Relaxed structures: Ba4CaZn

In Ba4CaZn, a fraction x of the Ba atoms was replaced by Sr. Every composition used one cell of 12 atoms with 8 of these sites, and the atoms and the lattice relaxed.

Ba4CaZn (P4/mmm), relaxed in PBEsol (our DFT code):
{"group": "P4/mmm", "cell": {"a": 4.096, "c": 16.474}, "sites": [["Ba", "2g", 0, 0, 0.3877], ["Ba", "2h", 0.5, 0.5, 0.1808], ["Ca", "1a", 0, 0, 0], ["Zn", "1d", 0.5, 0.5, 0.5]]}

Ba4CaZn (P4/mmm), relaxed in r2SCAN+SOC (our DFT code):
{"group": "P4/mmm", "cell": {"a": 4.197, "c": 17.309}, "sites": [["Ba", "2g", 0, 0, 0.3907], ["Ba", "2h", 0.5, 0.5, 0.1793], ["Ca", "1a", 0, 0, 0], ["Zn", "1d", 0.5, 0.5, 0.5]]}

Ba4CaZn (P4/mmm), relaxed in HSE06 (our DFT code):
{"group": "P4/mmm", "cell": {"a": 4.275, "c": 17.129}, "sites": [["Ba", "2g", 0, 0, 0.3876], ["Ba", "2h", 0.5, 0.5, 0.1773], ["Ca", "1a", 0, 0, 0], ["Zn", "1d", 0.5, 0.5, 0.5]]}

Ba4CaZn (P4/mmm), relaxed in HISS (our DFT code):
{"group": "P4/mmm", "cell": {"a": 4.283, "c": 17.227}, "sites": [["Ba", "2g", 0, 0, 0.3881], ["Ba", "2h", 0.5, 0.5, 0.178], ["Ca", "1a", 0, 0, 0], ["Zn", "1d", 0.5, 0.5, 0.5]]}

Ba4CaZn (P4/mmm), relaxed in LDA (SIESTA):
{"group": "P4/mmm", "cell": {"a": 3.921, "c": 15.677}, "sites": [["Ba", "2g", 0, 0, 0.3846], ["Ba", "2h", 0.5, 0.5, 0.1835], ["Ca", "1a", 0, 0, 0], ["Zn", "1d", 0.5, 0.5, 0.5]]}

Ba5Sr3Ca2Zn2 (Imm2), relaxed in PBEsol (our DFT code):
{"group": "Imm2", "cell": {"a": 5.743, "b": 5.759, "c": 32.228}, "sites": [["Ba", "2a", 0, 0, 0.1916], ["Ba", "2a", 0, 0, 0.3064], ["Ba", "2a", 0, 0, 0.8076], ["Ba", "2b", 0, 0.5, 0.0904], ["Ba", "2b", 0, 0.5, 0.4109], ["Ca", "2a", 0, 0, 0.001], ["Ca", "2a", 0, 0, 0.5005], ["Sr", "2a", 0, 0, 0.6928], ["Sr", "2b", 0, 0.5, 0.5906], ["Sr", "2b", 0, 0.5, 0.9114], ["Zn", "2b", 0, 0.5, 0.2483], ["Zn", "2b", 0, 0.5, 0.7484]]}

Ba5Sr3Ca2Zn2 (Imm2), relaxed in r2SCAN+SOC (our DFT code):
{"group": "Imm2", "cell": {"a": 5.875, "b": 5.898, "c": 33.484}, "sites": [["Ba", "2a", 0, 0, 0.1922], ["Ba", "2a", 0, 0, 0.305], ["Ba", "2a", 0, 0, 0.8062], ["Ba", "2b", 0, 0.5, 0.0904], ["Ba", "2b", 0, 0.5, 0.4115], ["Ca", "2a", 0, 0, 0.0015], ["Ca", "2a", 0, 0, 0.5007], ["Sr", "2a", 0, 0, 0.6941], ["Sr", "2b", 0, 0.5, 0.5902], ["Sr", "2b", 0, 0.5, 0.9124], ["Zn", "2b", 0, 0.5, 0.2479], ["Zn", "2b", 0, 0.5, 0.7477]]}

Ba5Sr3Ca2Zn2 (Imm2), relaxed in LDA (SIESTA):
{"group": "Imm2", "cell": {"a": 5.537, "b": 5.557, "c": 30.722}, "sites": [["Ba", "2a", 0, 0, 0.1907], ["Ba", "2a", 0, 0, 0.308], ["Ba", "2a", 0, 0, 0.8088], ["Ba", "2b", 0, 0.5, 0.0913], ["Ba", "2b", 0, 0.5, 0.4096], ["Ca", "2a", 0, 0, 0.0006], ["Ca", "2a", 0, 0, 0.5002], ["Sr", "2a", 0, 0, 0.692], ["Sr", "2b", 0, 0.5, 0.5916], ["Sr", "2b", 0, 0.5, 0.9097], ["Zn", "2b", 0, 0.5, 0.2486], ["Zn", "2b", 0, 0.5, 0.7489]]}

Ba3Sr5Ca2Zn2 (Imm2), relaxed in PBEsol (our DFT code):
{"group": "Imm2", "cell": {"a": 5.692, "b": 5.695, "c": 32.058}, "sites": [["Ba", "2a", 0, 0, 0.3097], ["Ba", "2a", 0, 0, 0.692], ["Ba", "2b", 0, 0.5, 0.5903], ["Ca", "2a", 0, 0, 0.4981], ["Ca", "2a", 0, 0, 0.9983], ["Sr", "2a", 0, 0, 0.1944], ["Sr", "2a", 0, 0, 0.8072], ["Sr", "2b", 0, 0.5, 0.0897], ["Sr", "2b", 0, 0.5, 0.4092], ["Sr", "2b", 0, 0.5, 0.9091], ["Zn", "2b", 0, 0.5, 0.2512], ["Zn", "2b", 0, 0.5, 0.7506]]}

Ba3Sr5Ca2Zn2 (Imm2), relaxed in r2SCAN+SOC (our DFT code):
{"group": "Imm2", "cell": {"a": 5.809, "b": 5.812, "c": 33.289}, "sites": [["Ba", "2a", 0, 0, 0.3067], ["Ba", "2a", 0, 0, 0.6911], ["Ba", "2b", 0, 0.5, 0.9099], ["Ca", "2a", 0, 0, 0.0022], ["Ca", "2a", 0, 0, 0.5024], ["Sr", "2a", 0, 0, 0.1937], ["Sr", "2a", 0, 0, 0.8039], ["Sr", "2b", 0, 0.5, 0.0907], ["Sr", "2b", 0, 0.5, 0.4112], ["Sr", "2b", 0, 0.5, 0.5906], ["Zn", "2b", 0, 0.5, 0.2483], ["Zn", "2b", 0, 0.5, 0.7494]]}

Ba3Sr5Ca2Zn2 (Imm2), relaxed in HSE06 (our DFT code):
{"group": "Imm2", "cell": {"a": 5.878, "b": 5.887, "c": 33.247}, "sites": [["Ba", "2a", 0, 0, 0.3094], ["Ba", "2a", 0, 0, 0.6931], ["Ba", "2b", 0, 0.5, 0.5895], ["Ca", "2a", 0, 0, 0.4975], ["Ca", "2a", 0, 0, 0.9978], ["Sr", "2a", 0, 0, 0.1945], ["Sr", "2a", 0, 0, 0.8079], ["Sr", "2b", 0, 0.5, 0.0887], ["Sr", "2b", 0, 0.5, 0.4096], ["Sr", "2b", 0, 0.5, 0.9096], ["Zn", "2b", 0, 0.5, 0.2516], ["Zn", "2b", 0, 0.5, 0.7507]]}

Ba3Sr5Ca2Zn2 (Imm2), relaxed in HISS (our DFT code):
{"group": "Imm2", "cell": {"a": 5.901, "b": 5.902, "c": 33.437}, "sites": [["Ba", "2a", 0, 0, 0.309], ["Ba", "2a", 0, 0, 0.6934], ["Ba", "2b", 0, 0.5, 0.5899], ["Ca", "2a", 0, 0, 0.4975], ["Ca", "2a", 0, 0, 0.9978], ["Sr", "2a", 0, 0, 0.1947], ["Sr", "2a", 0, 0, 0.8077], ["Sr", "2b", 0, 0.5, 0.0889], ["Sr", "2b", 0, 0.5, 0.4093], ["Sr", "2b", 0, 0.5, 0.9093], ["Zn", "2b", 0, 0.5, 0.2516], ["Zn", "2b", 0, 0.5, 0.7507]]}

Ba3Sr5Ca2Zn2 (Imm2), relaxed in LDA (SIESTA):
{"group": "Imm2", "cell": {"a": 5.513, "b": 5.516, "c": 30.618}, "sites": [["Ba", "2a", 0, 0, 0.3091], ["Ba", "2a", 0, 0, 0.6895], ["Ba", "2b", 0, 0.5, 0.9086], ["Ca", "2a", 0, 0, 0.0014], ["Ca", "2a", 0, 0, 0.5015], ["Sr", "2a", 0, 0, 0.192], ["Sr", "2a", 0, 0, 0.8068], ["Sr", "2b", 0, 0.5, 0.0919], ["Sr", "2b", 0, 0.5, 0.409], ["Sr", "2b", 0, 0.5, 0.5918], ["Zn", "2b", 0, 0.5, 0.2489], ["Zn", "2b", 0, 0.5, 0.7496]]}

BaSr3CaZn (I4/mmm), relaxed in PBEsol (our DFT code):
{"group": "I4/mmm", "cell": {"a": 5.68, "c": 31.799}, "sites": [["Ba", "4e", 0, 0, 0.3093], ["Ca", "2a", 0, 0, 0], ["Ca", "2b", 0, 0, 0.5], ["Sr", "4e", 0, 0, 0.1931], ["Sr", "8g", 0, 0.5, 0.0899], ["Zn", "4d", 0, 0.5, 0.25]]}

BaSr3CaZn (I4/mmm), relaxed in r2SCAN+SOC (our DFT code):
{"group": "I4/mmm", "cell": {"a": 5.794, "c": 32.965}, "sites": [["Ba", "4e", 0, 0, 0.3083], ["Ca", "2a", 0, 0, 0], ["Ca", "2b", 0, 0, 0.5], ["Sr", "4e", 0, 0, 0.1941], ["Sr", "8g", 0, 0.5, 0.0896], ["Zn", "4d", 0, 0.5, 0.25]]}

BaSr3CaZn (I4/mmm), relaxed in LDA (SIESTA):
{"group": "I4/mmm", "cell": {"a": 5.535, "c": 30.134}, "sites": [["Ba", "4e", 0, 0, 0.3105], ["Ca", "2a", 0, 0, 0], ["Ca", "2b", 0, 0, 0.5], ["Sr", "4e", 0, 0, 0.1918], ["Sr", "8g", 0, 0.5, 0.0906], ["Zn", "4d", 0, 0.5, 0.25]]}

Sr4CaZn (P4/mmm), relaxed in HSE06 (our DFT code):
{"group": "P4/mmm", "cell": {"a": 4.093, "c": 16.346}, "sites": [["Ca", "1a", 0, 0, 0], ["Sr", "2g", 0, 0, 0.385], ["Sr", "2h", 0.5, 0.5, 0.1826], ["Zn", "1d", 0.5, 0.5, 0.5]]}

Sr4CaZn (P4/mmm), relaxed in HISS (our DFT code):
{"group": "P4/mmm", "cell": {"a": 4.107, "c": 16.451}, "sites": [["Ca", "1a", 0, 0, 0], ["Sr", "2g", 0, 0, 0.3855], ["Sr", "2h", 0.5, 0.5, 0.1832], ["Zn", "1d", 0.5, 0.5, 0.5]]}

Sr4CaZn (P4/mmm), relaxed in LDA (SIESTA):
{"group": "P4/mmm", "cell": {"a": 3.876, "c": 15.055}, "sites": [["Ca", "1a", 0, 0, 0], ["Sr", "2g", 0, 0, 0.384], ["Sr", "2h", 0.5, 0.5, 0.1848], ["Zn", "1d", 0.5, 0.5, 0.5]]}
